Relaxed structures: Co2ZrGa

Films of Co2ZrGa with (110) faces were cut to different thicknesses. Each has the bulk's composition, and bare surfaces. The in-plane lattice was held at the bulk's, and all atoms relaxed.

The (110) surface of Co2ZrGa (Fm-3m), 4.2 Å film, spin-polarized, relaxed in PBEsol (VASP):
8
Lattice="4.2264 0 0 0 5.977 0 0 0 15.1131" pbc="T T F"
Zr 2.113 0 6.368
Ga 2.113 2.989 6.524
Co 0 1.738 6.715
Co 0 4.239 6.715
Co 2.113 1.25 8.398
Co 2.113 4.727 8.398
Ga 0 0 8.589
Zr 0 2.989 8.745

The (110) surface of Co2ZrGa (Fm-3m), 6.3 Å film, spin-polarized, relaxed in PBEsol (VASP):
12
Lattice="4.2264 0 0 0 5.977 0 0 0 17.2262" pbc="T T F"
Zr 2.113 0 6.43
Ga 2.113 2.989 6.462
Co 0 1.584 6.652
Co 0 4.393 6.652
Ga 0 0 8.613
Co 2.113 1.386 8.613
Zr 0 2.989 8.613
Co 2.113 4.591 8.613
Co 0 1.584 10.575
Co 0 4.393 10.575
Zr 2.113 0 10.796
Ga 2.113 2.989 10.765

The (110) surface of Co2ZrGa (Fm-3m), 8.5 Å film, spin-polarized, relaxed in PBEsol (VASP):
16
Lattice="4.2264 0 0 0 5.977 0 0 0 19.3393" pbc="T T F"
Zr 2.113 0 6.425
Ga 2.113 2.989 6.434
Co 0 1.632 6.674
Co 0 4.345 6.674
Co 2.113 1.455 8.541
Co 2.113 4.522 8.541
Ga 0 0 8.555
Zr 0 2.989 8.688
Zr 2.113 0 10.652
Co 0 1.534 10.798
Ga 2.113 2.989 10.784
Co 0 4.443 10.798
Co 2.113 1.357 12.665
Co 2.113 4.62 12.665
Ga 0 0 12.905
Zr 0 2.989 12.915
